Relaxed structures from a DFT study of interstitial As in TiO2 (P42/mnm)

They can include metastable forms and reference structures, such as a clean host or a free molecule. Learned potentials proposed many of the starting structures, and made any amorphous part.

A periodic cell (AsO128Ti64, charge +5), relaxed in r2SCAN:
193
Lattice="-9.1927 -9.1927 0 9.1927 -9.1927 0 0 -9.1927 11.8124" pbc="T T T"
O 1.364 -16.997 0.022
O -1.366 -15.168 0.007
O 1.379 -12.358 0.005
O 7.771 -10.574 0.017
Ti 4.584 -9.182 0.005
O 6.034 -7.797 0.023
O -5.823 -6 0.014
O 3.189 -5.976 0.006
O -3.414 -7.64 0.123
O -0.707 -17.284 1.475
As 0.779 -16.36 1.477
Ti -2.432 -15.992 1.476
O -3.71 -14.657 1.474
O 0.902 -14.693 1.476
O -5.51 -12.887 1.474
O -0.886 -12.883 1.477
O 3.69 -12.821 1.479
Ti -6.889 -11.515 1.48
Ti -2.28 -11.492 1.477
Ti 6.848 -11.51 1.475
Ti 2.251 -11.425 1.477
O -8.309 -10.095 1.475
O -3.654 -10.098 1.475
O 0.888 -10.057 1.477
O 5.484 -10.091 1.477
O -5.575 -8.492 1.477
O -0.939 -8.296 1.477
O 3.7 -8.267 1.475
Ti 2.28 -6.886 1.473
Ti -4.983 -6.777 1.47
Ti -2.111 -6.847 1.476
O 0.875 -5.484 1.475
O -3.672 -5.391 1.478
O -0.931 -3.685 1.475
O -3.408 -7.648 2.833
O -3.157 -16.99 2.927
O 1.362 -16.999 2.931
O -1.365 -15.171 2.941
O 3.372 -15.199 2.936
O 1.379 -12.357 2.948
O 7.771 -10.574 2.933
Ti 4.588 -9.17 2.945
O 3.189 -5.978 2.945
Ti -4.609 -13.779 2.977
Ti 4.58 -13.567 3.027
O -7.813 -12.378 2.955
O -3.206 -12.383 2.956
O 5.996 -12.334 2.973
O -5.984 -10.64 2.97
O -1.384 -10.604 2.955
O 3.186 -10.561 2.96
Ti -4.591 -9.328 2.992
Ti -0.015 -9.182 2.974
O 1.379 -7.777 2.951
O -1.404 -5.99 2.98
Ti 0.008 -4.56 2.951
Ti 0.009 -18.631 3.075
Ti -0.048 -13.652 3.054
O -0.88 -17.514 4.412
O 3.662 -17.504 4.41
Ti -2.205 -16.106 4.414
O -3.69 -14.687 4.415
O 0.94 -14.657 4.391
O 5.505 -14.6 4.439
O -5.499 -12.904 4.438
O 8.28 -12.859 4.424
Ti -2.321 -11.479 4.418
Ti 2.279 -11.411 4.446
O -3.668 -10.068 4.448
O 0.883 -10.056 4.431
O 5.5 -10.069 4.428
O -0.966 -8.288 4.402
O 3.701 -8.266 4.423
Ti 2.293 -6.873 4.406
Ti -2.404 -6.84 4.44
O 0.89 -5.473 4.426
O 0.927 -19.306 4.48
Ti 2.387 -16.015 4.468
O -0.914 -12.878 4.472
O 3.663 -12.842 4.467
Ti -6.86 -11.563 4.477
Ti 6.896 -11.445 4.523
O 1.388 -21.579 5.92
O -1.39 -19.757 5.923
Ti -4.568 -18.354 5.887
Ti 4.553 -18.353 5.938
O -3.19 -16.966 5.901
O 5.956 -16.954 5.903
O 1.413 -16.947 5.871
O -5.994 -15.181 5.909
O -1.377 -15.192 5.9
O 3.216 -15.17 5.897
O 7.764 -15.178 5.881
Ti -4.556 -13.826 5.894
Ti 9.151 -13.775 5.877
O -3.203 -12.376 5.899
O 1.39 -12.368 5.905
O 5.989 -12.351 5.919
O -5.993 -10.594 5.902
O -1.397 -10.575 5.896
O 3.189 -10.563 5.903
Ti -0.044 -9.146 5.873
O 1.38 -7.77 5.897
Ti 0.041 -18.321 5.974
Ti 0.054 -13.804 5.963
Ti 4.604 -13.737 5.954
Ti -6.908 -16.088 7.334
Ti -2.289 -11.46 7.333
O -0.907 -22.083 7.39
Ti -2.289 -20.652 7.431
Ti 2.29 -20.663 7.397
O -3.701 -19.257 7.389
O 0.898 -19.245 7.395
O -5.514 -17.468 7.375
O -0.904 -17.453 7.389
O 3.68 -17.471 7.387
Ti -2.309 -16.069 7.373
Ti 2.288 -16.091 7.43
Ti 6.882 -16.065 7.392
O -8.294 -14.686 7.365
O -3.691 -14.667 7.386
O 0.901 -14.688 7.401
O 5.504 -14.666 7.381
O -5.5 -12.876 7.369
O -0.904 -12.89 7.373
O 3.695 -12.877 7.396
Ti 2.285 -11.461 7.37
O -3.7 -10.067 7.375
O 0.896 -10.05 7.368
O -0.906 -8.26 7.37
Ti 0.042 -23.003 8.803
Ti -4.646 -18.354 8.824
Ti -4.601 -13.73 8.808
O -3.204 -12.352 8.845
O 1.388 -12.385 8.844
O -1.39 -10.564 8.841
Ti 0.013 -9.117 8.795
O -3.206 -21.566 8.866
O 1.386 -21.561 8.86
O -1.397 -19.765 8.867
O 3.188 -19.756 8.863
Ti 4.614 -18.369 8.876
Ti -0.058 -18.328 8.894
O -3.236 -16.951 8.861
O 1.383 -16.964 8.867
O 6.003 -16.968 8.862
O -7.783 -16.945 8.893
O -5.981 -15.167 8.867
O -1.429 -15.178 8.883
O 3.2 -15.182 8.855
O 7.816 -15.193 8.864
Ti -0.051 -13.784 8.886
Ti 4.622 -13.81 8.863
O 3.199 -10.593 8.863
Ti -2.297 -11.453 10.244
O -0.915 -22.067 10.293
O 3.661 -22.032 10.297
Ti -2.324 -20.664 10.347
Ti 2.252 -20.609 10.323
O -3.668 -19.256 10.316
O 5.501 -19.263 10.336
O 0.88 -19.247 10.332
O 3.704 -17.461 10.342
O 8.309 -17.512 10.35
Ti 6.939 -16.087 10.348
Ti -6.822 -16.008 10.29
Ti -2.431 -16.019 10.329
O 0.892 -14.666 10.337
O 5.503 -14.687 10.348
O -3.691 -14.598 10.326
O -0.912 -12.858 10.339
O 3.692 -12.901 10.325
Ti 2.312 -11.562 10.288
O 0.925 -10.108 10.284
O 0.937 -23.849 10.372
O -5.532 -17.504 10.357
O -0.966 -17.48 10.362
Ti 2.301 -16.068 10.356
Ti -0.069 -22.849 11.717
Ti 4.563 -22.746 11.746
Ti -0.005 -9.424 11.678
O -3.207 -21.575 11.806
O 5.995 -21.528 11.789
O -5.984 -19.833 11.796
O -1.384 -19.795 11.81
O 3.185 -19.755 11.805
Ti -4.608 -18.522 11.765
Ti -0.019 -18.367 11.791
O 1.379 -16.969 11.811
O -1.404 -15.184 11.784
Ti 0.009 -13.76 11.811
Ti 4.574 -13.762 11.791
O 1.378 -12.377 11.808

A periodic cell (AsO128Ti64, charge +5), relaxed in r2SCAN:
193
Lattice="-9.1927 -9.1927 0 9.1927 -9.1927 0 0 -9.1927 11.8124" pbc="T T T"
Ti -4.594 -13.74 0.049
O 1.39 -12.352 0.001
O 5.99 -12.384 0.001
O -1.393 -10.592 0.013
O 3.203 -10.593 0.001
Ti -4.582 -9.238 0.043
Ti 4.568 -9.242 0.01
O -3.218 -7.795 0.002
O 3.219 -5.99 0.002
Ti -4.547 -4.563 0.008
O 1.393 -3.193 0.011
O -1.391 -1.434 0.002
O 3.234 -15.192 0.061
Ti -0.015 -13.562 0.086
O 5.958 -7.785 0.063
Ti 0.014 -0.23 0.08
O -3.621 -14.669 1.444
O -5.573 -8.307 1.443
Ti -2.307 -6.897 1.449
Ti 2.318 -6.895 1.444
O -0.887 -17.528 1.457
O 0.885 -14.642 1.457
O -5.485 -12.906 1.499
O -0.962 -12.9 1.501
O 3.693 -12.877 1.476
Ti -6.848 -11.529 1.472
Ti 2.313 -11.479 1.537
Ti 6.887 -11.512 1.537
Ti -2.337 -11.448 1.476
O -8.232 -10.077 1.5
O -3.709 -10.072 1.498
O 0.915 -10.085 1.473
O 5.501 -10.102 1.476
O -0.899 -8.291 1.472
O 3.69 -8.31 1.483
O -3.689 -5.477 1.483
O 0.9 -5.495 1.472
O -0.913 -3.702 1.473
Ti -2.241 -16.159 1.561
Ti 2.249 -16.023 1.557
O -3.173 -16.989 2.933
O 3.172 -15.182 2.93
Ti 4.585 -13.761 2.945
O -7.797 -12.389 2.94
O -1.395 -10.588 2.941
Ti 0.019 -9.198 2.918
Ti 4.602 -9.213 2.947
O -3.219 -7.783 2.944
O 3.218 -6.003 2.945
Ti -0.005 -4.589 2.92
Ti -0.007 -18.373 3.017
O 1.373 -16.963 2.957
O -1.373 -15.207 2.957
Ti -4.536 -13.834 2.971
Ti 0.014 -13.812 3.017
O -3.207 -12.379 2.959
O 1.392 -12.384 2.951
O 5.985 -12.382 2.967
O -5.987 -10.599 2.958
O 3.208 -10.596 2.967
O 7.801 -10.595 2.95
Ti -4.654 -9.145 2.973
O 1.395 -7.784 2.95
O -1.395 -6.002 2.951
O 0.904 -19.281 4.434
O -0.907 -17.493 4.441
O 3.689 -17.469 4.442
O -3.689 -14.7 4.444
O 0.907 -14.679 4.443
O 5.502 -14.701 4.417
O -5.495 -12.907 4.418
O -0.905 -12.889 4.434
O 3.698 -12.908 4.441
O 8.288 -12.89 4.426
Ti -6.893 -11.513 4.394
Ti -2.295 -11.468 4.395
O -3.699 -10.069 4.418
O 0.904 -10.088 4.427
O 5.494 -10.071 4.442
O -0.907 -8.299 4.416
O 3.69 -8.277 4.416
Ti -2.294 -6.888 4.37
Ti 2.291 -6.893 4.367
O 0.906 -5.485 4.418
Ti -2.291 -16.086 4.491
Ti 2.294 -16.089 4.489
Ti 2.295 -11.51 4.465
Ti 6.894 -11.467 4.466
Ti -0.014 -9.164 5.843
Ti 0.007 -4.607 5.844
O 1.391 -21.576 5.909
O -1.396 -19.782 5.919
Ti 0.004 -18.389 5.94
O -3.218 -16.976 5.914
O 1.394 -16.977 5.909
O -6.02 -15.181 5.926
O -1.395 -15.194 5.909
O 3.218 -15.194 5.915
Ti -4.601 -13.763 5.911
Ti -0.019 -13.781 5.942
Ti 4.653 -13.832 5.885
O -3.208 -12.381 5.893
O 1.395 -12.389 5.918
O 5.986 -12.379 5.902
O -5.985 -10.596 5.892
O -1.393 -10.593 5.909
O 3.206 -10.598 5.902
Ti -4.586 -9.218 5.914
Ti 4.537 -9.145 5.886
O -3.173 -7.796 5.929
O 1.373 -7.771 5.903
O -1.374 -6.014 5.902
Ti 2.304 -20.66 7.323
Ti 6.94 -16.147 7.301
Ti -6.949 -16.011 7.298
Ti -2.313 -11.498 7.324
O -0.961 -22.094 7.36
Ti -2.346 -20.642 7.389
O -3.708 -19.264 7.361
O 0.913 -19.276 7.387
O -5.572 -17.501 7.415
O -0.901 -17.483 7.388
O 3.689 -17.501 7.377
Ti -2.318 -16.083 7.415
Ti 2.306 -16.082 7.409
O -3.691 -14.668 7.376
O 0.899 -14.687 7.388
O 5.572 -14.67 7.417
O -8.306 -14.643 7.403
O -5.501 -12.876 7.383
O -0.915 -12.893 7.387
O 3.708 -12.905 7.362
Ti 2.335 -11.528 7.384
O -3.694 -10.1 7.384
O 0.96 -10.077 7.36
O -0.886 -8.334 7.403
Ti -0.015 -22.749 8.78
O -1.394 -19.785 8.848
Ti -4.599 -18.429 8.81
O 5.958 -16.979 8.798
O -5.958 -15.193 8.796
Ti -4.568 -13.735 8.849
Ti 4.58 -13.74 8.816
O 1.392 -12.385 8.847
Ti 0.013 -9.414 8.773
O -3.221 -21.551 8.865
O 1.391 -21.545 8.858
O 3.202 -19.787 8.859
Ti 0.002 -18.368 8.867
Ti 4.546 -18.416 8.851
O -3.219 -16.988 8.857
O 1.409 -16.982 8.87
O -1.409 -15.189 8.869
O 3.218 -15.183 8.857
Ti -0.006 -13.796 8.869
O -3.204 -12.384 8.859
O -1.39 -10.624 8.859
O 3.221 -10.62 8.863
O -8.023 -16.817 9.075
O 8.022 -15.353 9.075
As -0.001 -25.278 10.337
O 0.979 -23.812 10.336
O -0.919 -22.07 10.337
O 3.678 -22.088 10.336
Ti -2.318 -20.633 10.335
Ti 2.33 -20.647 10.338
O -3.69 -19.267 10.335
O 0.909 -19.28 10.335
O 5.515 -19.275 10.336
O 8.212 -17.551 10.338
O -5.5 -17.525 10.335
O -0.908 -17.49 10.337
O 3.732 -17.465 10.336
Ti -2.313 -16.101 10.334
Ti 2.312 -16.07 10.338
Ti 6.497 -16.147 10.337
Ti -6.498 -16.023 10.335
O -3.732 -14.705 10.336
O 0.907 -14.68 10.335
O 5.499 -14.645 10.336
O -0.909 -12.891 10.337
O 3.689 -12.903 10.337
Ti -2.329 -11.524 10.334
Ti 2.316 -11.537 10.337
O 0.918 -10.1 10.335
O 1.171 -26.01 11.6
O -1.17 -24.545 11.599
O -3.221 -21.55 11.809
O -5.972 -19.811 11.808
Ti 0.006 -18.375 11.803
O 1.409 -16.982 11.803
O -1.409 -15.189 11.802
Ti -0.002 -13.803 11.806

A periodic cell (AsO52Ti26, charge +5), relaxed in HSE06:
79
Lattice="9.1927 0 -2.9531 0 4.5963 -8.8593 4.5963 9.1927 0" pbc="T T T"
O 8.3 5.408 -10.346
Ti 6.945 6.742 -10.276
O 10.102 8.324 -10.344
O 8.27 10.04 -10.312
Ti 11.534 11.466 -10.286
O 10.135 12.842 -10.327
Ti 9.201 4.568 -8.855
O 6.024 5.977 -8.886
O 10.583 6.008 -8.884
O 7.809 7.735 -8.874
Ti 4.709 9.183 -8.913
O 7.834 12.324 -8.851
Ti 4.696 4.441 -8.805
O 3.267 7.737 -8.828
Ti 9.202 9.051 -8.808
O 6.006 10.594 -8.845
O 10.63 10.574 -8.819
O 12.415 12.329 -8.831
Ti 4.63 13.545 -8.789
O 0.947 3.697 -7.366
O 3.668 5.438 -7.431
O 8.262 5.448 -7.396
Ti 6.82 6.943 -7.366
Ti 2.285 6.98 -7.353
O 5.518 8.302 -7.385
O 10.091 8.271 -7.371
O 8.288 10.036 -7.378
O 12.898 10.014 -7.371
O 3.715 10.066 -7.391
Ti 6.98 11.389 -7.4
Ti 11.517 11.356 -7.412
O 5.541 3.707 -7.331
Ti 4.513 4.704 -5.957
Ti 9.175 4.792 -5.972
Ti 4.602 9.286 -5.954
O 3.188 3.168 -5.877
O 5.973 6.015 -5.91
O 10.583 6.006 -5.897
O 7.799 7.742 -5.916
O 3.175 7.764 -5.943
Ti 9.097 9.15 -5.85
O 5.996 10.602 -5.889
O 10.54 10.601 -5.933
O 8.028 3.001 -5.683
Ti 2.27 2.402 -4.49
Ti 2.274 6.873 -4.482
Ti 6.486 2.29 -4.418
As 9.202 2.274 -4.427
O 0.91 3.737 -4.416
O 10.157 3.739 -4.428
O 5.475 3.752 -4.442
O 3.671 5.496 -4.435
O 8.285 5.484 -4.426
Ti 6.885 6.832 -4.438
Ti 11.502 6.868 -4.431
O 5.535 8.299 -4.448
O 10.111 8.283 -4.433
O 8.271 10.026 -4.393
O 12.842 10.004 -4.425
O 8.034 3.003 -3.169
O 3.258 3.144 -2.998
O 5.987 6.01 -2.96
O 10.595 6.006 -2.953
O 12.415 7.735 -2.958
Ti 4.612 8.95 -3.037
Ti 9.2 9.062 -2.974
O 5.952 1.404 -2.905
Ti 4.611 4.681 -2.932
Ti 9.193 4.795 -2.862
O 3.211 7.737 -2.95
O 7.819 7.732 -2.942
O 1.178 1.547 -2.731
O 3.736 0.797 -1.459
Ti 2.724 2.259 -1.484
O 5.534 3.716 -1.51
O 3.694 5.459 -1.47
Ti 6.921 6.913 -1.466
O 5.522 8.258 -1.476
O 1.183 1.548 -0.214

A periodic cell (AsO52Ti26, charge +3), relaxed in HSE06:
79
Lattice="9.1927 0 -2.9531 0 4.5963 -8.8593 4.5963 9.1927 0" pbc="T T T"
O 8.34 5.531 -10.378
O 8.372 10.113 -10.359
Ti 6.922 6.983 -10.302
O 10.131 8.278 -10.319
Ti 11.54 11.481 -10.321
O 10.138 12.91 -10.331
Ti 4.588 4.553 -8.856
Ti 9.156 4.722 -8.903
O 1.46 5.973 -8.863
O 6.057 6.006 -8.917
O 10.633 5.999 -8.858
O 7.798 7.829 -8.912
Ti 9.162 9.294 -8.913
O 10.652 10.632 -8.862
O 12.399 12.428 -8.853
O 3.2 7.784 -8.841
Ti 4.67 9.102 -8.83
O 6.033 10.56 -8.826
O 7.784 12.404 -8.844
Ti 4.698 13.701 -8.829
O 0.92 3.708 -7.375
O 5.461 3.686 -7.394
O 3.711 5.48 -7.39
O 8.374 5.508 -7.387
Ti 6.882 6.842 -7.411
Ti 2.323 6.905 -7.397
O 5.449 8.263 -7.366
O 10.148 8.326 -7.411
O 3.722 10.111 -7.396
O 12.867 10.13 -7.36
O 8.39 10.159 -7.425
Ti 6.895 11.442 -7.408
Ti 11.509 11.61 -7.407
O 7.83 7.943 -6.199
Ti 9.4 4.567 -5.964
O 6.04 5.886 -5.98
Ti 9.37 9.212 -6.03
O 5.977 10.595 -5.951
O 3.225 3.092 -5.851
Ti 4.4 4.519 -5.948
O 10.671 5.987 -5.93
O 3.224 7.792 -5.9
Ti 4.473 9.262 -5.927
O 10.601 10.655 -5.878
O 7.752 3.355 -5.847
O 0.917 3.645 -4.467
O 10.203 3.663 -4.451
Ti 2.327 6.893 -4.45
O 8.333 0.939 -4.414
Ti 2.158 2.213 -4.436
Ti 6.994 2.225 -4.434
O 5.542 3.807 -4.438
Ti 6.789 5.261 -4.418
O 3.697 5.481 -4.441
O 8.577 5.493 -4.443
Ti 11.525 6.935 -4.407
As 7.2 7.884 -4.449
O 10.109 8.292 -4.442
O 5.541 8.49 -4.43
O 8.034 9.644 -4.435
O 6.01 1.454 -3
O 3.233 3.093 -3.027
O 7.753 3.371 -3.048
Ti 9.428 4.517 -2.964
O 3.218 7.807 -2.96
O 12.404 7.811 -2.967
O 1.395 1.4 -2.91
Ti 4.383 4.55 -2.881
O 6.02 5.894 -2.883
O 10.665 6.001 -2.939
Ti 4.524 9.212 -2.908
Ti 9.376 9.224 -2.888
O 7.832 7.938 -2.685
O 3.808 0.947 -1.458
Ti 2.371 2.191 -1.456
O 5.452 3.673 -1.479
O 3.69 5.472 -1.462
Ti 6.914 6.863 -1.466
O 5.461 8.271 -1.489

A periodic cell (AsO52Ti26, charge +1), relaxed in HSE06:
79
Lattice="9.1927 0 -2.9531 0 4.5963 -8.8593 4.5963 9.1927 0" pbc="T T T"
Ti 9.21 4.775 -11.682
O 8.271 10.096 -10.369
Ti 11.466 11.416 -10.393
O 10.106 12.863 -10.38
Ti 6.8 6.868 -10.342
O 9.911 8.208 -10.346
O 8.035 5.411 -10.243
O 3.386 7.831 -8.999
Ti 4.645 9.39 -8.969
Ti 4.69 4.447 -8.945
O 7.724 7.763 -8.859
O 6.019 10.63 -8.876
O 10.554 10.55 -8.892
O 12.377 12.301 -8.85
O 7.804 12.368 -8.91
Ti 9.054 4.455 -8.77
O 5.776 6.092 -8.784
Ti 9.165 9.266 -8.83
O 10.369 6.027 -8.602
O 5.556 3.647 -7.417
O 0.882 3.721 -7.363
O 3.702 5.242 -7.405
O 8.171 5.411 -7.351
As 1.399 6.54 -7.384
Ti 7.017 6.871 -7.397
Ti 3.915 7.023 -7.428
O 5.39 8.3 -7.395
O 10.086 8.336 -7.403
O 3.692 10.1 -7.403
O 8.262 10.073 -7.397
O 12.874 10.074 -7.369
Ti 6.901 11.569 -7.411
Ti 11.505 11.443 -7.331
O 5.825 6.079 -5.981
Ti 9.239 9.176 -5.955
O 5.988 10.631 -5.96
O 7.793 3.128 -5.913
O 3.235 3.154 -5.949
Ti 4.671 4.441 -5.892
Ti 9.271 4.611 -5.851
O 10.585 6.005 -5.908
O 7.773 7.756 -5.929
Ti 4.594 9.373 -5.85
O 10.555 10.586 -5.91
O 3.345 7.79 -5.837
O 8.241 5.444 -4.457
O 3.684 5.458 -4.483
Ti 6.762 6.958 -4.48
O 10.08 8.295 -4.462
O 8.277 10.061 -4.468
Ti 2.307 2.28 -4.433
Ti 6.959 2.257 -4.421
O 0.862 3.686 -4.434
O 5.542 3.716 -4.44
O 10.105 3.741 -4.444
Ti 2.356 6.849 -4.399
Ti 11.494 7.014 -4.415
O 5.519 8.347 -4.427
O 12.825 10.042 -4.44
O 1.403 1.409 -3.079
O 3.234 3.211 -3.079
O 5.935 1.421 -2.987
Ti 4.599 4.606 -2.984
Ti 9.096 4.663 -2.989
O 5.979 6.024 -3.005
O 10.573 5.97 -2.961
O 3.192 7.792 -2.957
O 7.775 7.78 -3.001
Ti 9.135 9.256 -3.003
O 7.778 3.13 -2.946
O 12.36 7.763 -2.945
Ti 4.655 9.178 -2.851
Ti 6.891 6.945 -1.56
O 3.741 0.863 -1.522
Ti 2.373 2.334 -1.54
O 5.518 3.783 -1.533
O 3.706 5.53 -1.535
O 5.461 8.246 -1.496
O 1.372 1.311 -0.566

A periodic cell (AsO52Ti26, net moment 1 μB), relaxed in HSE06:
79
Lattice="9.1927 0 -2.9531 0 4.5963 -8.8593 4.5963 9.1927 0" pbc="T T T"
Ti 9.181 4.709 -11.645
Ti 6.781 6.889 -10.363
O 8.285 10.084 -10.372
Ti 11.476 11.424 -10.374
O 10.112 12.874 -10.387
O 7.953 5.444 -10.324
O 9.905 8.179 -10.345
Ti 4.687 4.447 -8.958
O 3.375 7.823 -8.987
Ti 4.636 9.395 -8.962
Ti 9.081 4.539 -8.878
O 7.728 7.759 -8.865
Ti 9.17 9.247 -8.852
O 10.562 10.546 -8.899
O 6.036 10.602 -8.889
O 7.83 12.342 -8.917
O 12.367 12.301 -8.863
O 5.76 6.103 -8.776
O 10.404 6.026 -8.547
O 5.561 3.653 -7.415
O 3.699 5.231 -7.405
As 1.411 6.523 -7.365
Ti 7.021 6.869 -7.399
Ti 3.933 7.015 -7.427
O 5.39 8.309 -7.394
O 10.105 8.335 -7.401
O 8.273 10.049 -7.408
O 3.698 10.104 -7.398
O 12.884 10.078 -7.365
Ti 11.536 11.472 -7.362
Ti 6.913 11.559 -7.413
O 5.53 12.829 -7.438
O 8.16 5.439 -7.295
O 5.811 6.086 -5.979
Ti 9.236 9.201 -5.959
O 3.244 3.143 -5.937
O 7.797 3.135 -5.917
Ti 4.68 4.44 -5.892
Ti 9.266 4.61 -5.934
O 10.59 6.013 -5.89
O 7.767 7.765 -5.924
O 6.005 10.618 -5.949
O 10.554 10.595 -5.923
O 3.362 7.791 -5.834
Ti 4.616 9.368 -5.835
O 3.688 5.458 -4.473
Ti 6.779 6.951 -4.479
O 10.079 8.3 -4.456
O 8.276 10.053 -4.473
Ti 6.951 2.238 -4.436
Ti 2.269 2.334 -4.426
O 0.899 3.659 -4.38
O 5.54 3.721 -4.443
O 10.104 3.74 -4.442
O 8.233 5.455 -4.448
Ti 2.372 6.886 -4.384
Ti 11.46 7 -4.406
O 5.521 8.346 -4.42
O 12.816 10.039 -4.445
O 3.243 3.196 -3.05
O 1.418 1.392 -3.049
O 5.899 1.449 -3.008
O 7.757 3.149 -2.966
Ti 4.585 4.606 -2.984
Ti 9.092 4.652 -3.039
O 5.982 6.019 -3.002
O 10.575 5.969 -2.96
O 7.775 7.777 -3.002
Ti 9.11 9.275 -3.014
O 3.2 7.794 -2.934
O 12.373 7.76 -2.945
Ti 4.664 9.18 -2.828
Ti 6.903 6.922 -1.56
O 3.721 0.851 -1.507
Ti 2.327 2.339 -1.52
O 5.502 3.792 -1.527
O 3.698 5.528 -1.531
O 5.479 8.238 -1.497
O 1.319 1.334 -0.512

A periodic cell (AsO52Ti26, charge +5), relaxed in DD-RSH-CAM:
79
Lattice="9.1927 0 -2.9531 0 4.5963 -8.8593 4.5963 9.1927 0" pbc="T T T"
O 8.299 5.406 -10.344
Ti 6.933 6.734 -10.275
O 10.098 8.324 -10.343
O 8.277 10.044 -10.319
Ti 11.532 11.468 -10.281
O 10.129 12.842 -10.327
Ti 9.201 4.569 -8.856
O 6.03 5.973 -8.883
O 10.586 6.01 -8.887
O 7.803 7.735 -8.877
Ti 4.698 9.185 -8.902
O 7.826 12.322 -8.851
Ti 4.684 4.44 -8.808
O 3.258 7.735 -8.835
Ti 9.188 9.056 -8.814
O 6.013 10.593 -8.844
O 10.635 10.573 -8.819
O 12.412 12.328 -8.828
Ti 4.621 13.549 -8.792
O 0.936 3.694 -7.37
O 3.679 5.44 -7.429
O 8.274 5.451 -7.392
Ti 6.826 6.94 -7.368
O 5.516 8.304 -7.384
O 10.083 8.27 -7.377
O 8.29 10.034 -7.378
O 12.901 10.013 -7.372
O 3.723 10.068 -7.386
Ti 6.977 11.394 -7.396
Ti 11.514 11.35 -7.416
O 5.531 3.704 -7.333
Ti 2.289 6.986 -7.348
Ti 4.525 4.704 -5.955
Ti 9.184 4.789 -5.97
O 3.182 3.173 -5.879
O 5.98 6.016 -5.911
O 10.59 6.009 -5.9
O 7.792 7.744 -5.917
O 3.171 7.765 -5.944
Ti 9.108 9.149 -5.86
Ti 4.616 9.283 -5.949
O 6.003 10.602 -5.886
O 10.549 10.603 -5.927
O 8.032 2.996 -5.675
Ti 2.282 2.41 -4.49
Ti 2.275 6.87 -4.486
Ti 6.496 2.298 -4.419
As 9.2 2.272 -4.427
O 0.911 3.739 -4.418
O 5.467 3.749 -4.438
O 10.139 3.736 -4.428
O 3.678 5.495 -4.435
O 8.298 5.49 -4.426
Ti 6.892 6.841 -4.437
Ti 11.501 6.869 -4.43
O 5.528 8.295 -4.442
O 10.105 8.278 -4.434
O 8.285 10.024 -4.396
O 12.856 10.003 -4.425
O 8.036 2.994 -3.178
O 3.248 3.144 -2.991
O 5.993 6.01 -2.961
O 10.602 6.007 -2.951
O 3.204 7.734 -2.952
O 12.409 7.732 -2.955
Ti 4.599 8.953 -3.033
Ti 9.199 9.063 -2.974
O 5.962 1.405 -2.912
Ti 4.61 4.679 -2.93
Ti 9.206 4.791 -2.866
O 7.813 7.732 -2.942
O 1.174 1.556 -2.721
O 3.744 0.799 -1.464
Ti 2.715 2.25 -1.484
O 5.521 3.718 -1.507
O 3.7 5.464 -1.469
Ti 6.915 6.904 -1.467
O 5.509 8.251 -1.476
O 1.179 1.555 -0.223

A periodic cell (AsO52Ti26, charge +3), relaxed in DD-RSH-CAM:
79
Lattice="9.1927 0 -2.9531 0 4.5963 -8.8593 4.5963 9.1927 0" pbc="T T T"
O 8.337 5.517 -10.366
O 8.37 10.101 -10.359
Ti 6.912 6.976 -10.315
O 10.139 8.284 -10.321
Ti 11.54 11.483 -10.323
O 10.138 12.914 -10.332
Ti 4.588 4.557 -8.856
Ti 9.154 4.708 -8.904
O 1.46 5.978 -8.863
O 6.055 6.015 -8.908
O 10.629 6.007 -8.857
O 7.798 7.822 -8.915
Ti 9.165 9.281 -8.91
O 10.643 10.635 -8.871
O 12.395 12.42 -8.852
O 3.206 7.775 -8.838
Ti 4.658 9.11 -8.83
O 6.035 10.57 -8.829
O 7.791 12.396 -8.844
Ti 4.691 13.708 -8.829
O 0.917 3.712 -7.379
O 5.459 3.684 -7.396
O 3.702 5.465 -7.388
O 8.371 5.502 -7.385
Ti 2.322 6.898 -7.394
Ti 6.896 6.852 -7.424
O 5.455 8.28 -7.371
O 10.149 8.327 -7.407
O 3.718 10.106 -7.393
O 8.388 10.149 -7.426
O 12.864 10.117 -7.367
Ti 6.899 11.438 -7.402
Ti 11.5 11.59 -7.407
O 7.833 7.951 -6.184
Ti 4.409 4.511 -5.955
Ti 9.39 4.568 -5.961
O 6.03 5.893 -6.004
Ti 9.373 9.213 -6.03
O 3.224 3.097 -5.852
O 7.77 3.308 -5.867
O 10.664 5.989 -5.928
O 3.229 7.786 -5.9
Ti 4.478 9.257 -5.932
O 5.976 10.611 -5.947
O 10.599 10.655 -5.875
O 0.922 3.656 -4.463
Ti 2.333 6.886 -4.452
O 8.326 0.925 -4.42
Ti 2.148 2.239 -4.434
Ti 7.014 2.239 -4.435
O 10.206 3.675 -4.447
O 5.566 3.843 -4.44
Ti 6.761 5.333 -4.426
O 8.543 5.446 -4.442
O 3.693 5.465 -4.438
Ti 11.524 6.935 -4.411
As 7.203 7.919 -4.446
O 10.12 8.298 -4.441
O 5.553 8.521 -4.431
O 8.038 9.637 -4.432
O 6.008 1.454 -3.004
O 3.233 3.096 -3.022
O 7.775 3.318 -3.026
Ti 9.423 4.519 -2.955
O 3.224 7.798 -2.962
O 12.409 7.798 -2.967
O 1.394 1.413 -2.912
Ti 4.393 4.543 -2.876
O 6.014 5.895 -2.862
O 10.66 6.002 -2.945
Ti 4.522 9.217 -2.91
Ti 9.377 9.224 -2.882
O 7.836 7.941 -2.698
O 3.803 0.939 -1.458
Ti 2.368 2.198 -1.455
O 5.455 3.675 -1.471
O 3.685 5.462 -1.468
Ti 6.92 6.87 -1.457
O 5.466 8.285 -1.487
